Relaxed structures: InGaAlSb3

Films of InGaAlSb3 with (11-20) faces were cut to different thicknesses. Each has the bulk's composition, and bare surfaces. Indices refer to the conventional cell of the ordered crystal (P3m1). The in-plane lattice was held at the bulk's, and all atoms relaxed.

The (11-20) surface of InGaAlSb3 (P3m1), 4.4 Å film, relaxed in PBEsol (VASP):
12
Lattice="10.8716 0 0 0 7.676 0 0 0 15.2154" pbc="T T F"
Sb 1.174 6.202 6.066
Sb 4.663 1.102 6.261
Sb 8.188 3.6 6.271
Ga 7.041 1.476 7.348
In 10.768 4.036 7.334
Al 3.498 6.612 7.297
In 10.768 0.198 7.882
Al 3.498 2.774 7.918
Ga 7.041 5.314 7.867
Sb 8.188 7.438 8.944
Sb 4.663 4.94 8.954
Sb 1.174 2.364 9.15

The (11-20) surface of InGaAlSb3 (P3m1), 6.6 Å film, relaxed in PBEsol (VASP):
18
Lattice="10.8716 0 0 0 7.676 0 0 0 17.4307" pbc="T T F"
Sb 1.01 6.498 6.097
Sb 4.538 1.286 6.292
Sb 7.974 3.84 6.307
In 10.736 4.055 6.864
Ga 7.062 1.464 7.037
Al 3.496 6.613 7.01
Al 3.875 2.285 8.715
Sb 1.178 2.383 8.715
Sb 4.637 4.901 8.715
Ga 7.341 4.864 8.715
In 0.237 7.384 8.715
Sb 8.228 7.431 8.715
Ga 7.062 1.464 10.394
Al 3.496 6.613 10.42
In 10.736 4.055 10.566
Sb 4.538 1.286 11.139
Sb 7.974 3.84 11.123
Sb 1.01 6.498 11.334

The (11-20) surface of InGaAlSb3 (P3m1), 8.9 Å film, relaxed in PBEsol (VASP):
24
Lattice="10.8716 0 0 0 7.676 0 0 0 19.6461" pbc="T T F"
Sb 1.048 6.46 5.999
Sb 4.523 1.288 6.278
Sb 7.969 3.843 6.313
In 10.699 4.132 6.979
Al 3.461 6.659 7.107
Ga 7.001 1.523 7.151
In 0.124 7.515 8.468
Al 3.78 2.403 8.601
Ga 7.295 4.973 8.634
Sb 1.109 2.451 8.8
Sb 4.618 4.969 8.809
Sb 8.166 7.515 8.801
Sb 4.618 1.131 10.837
Sb 8.166 3.677 10.846
Sb 1.109 6.289 10.846
Ga 7.295 1.135 11.012
Al 3.78 6.241 11.045
In 0.124 3.677 11.178
Al 3.461 2.821 12.539
Ga 7.001 5.361 12.495
In 10.699 0.294 12.667
Sb 7.969 0.005 13.333
Sb 4.523 5.126 13.368
Sb 1.048 2.622 13.647
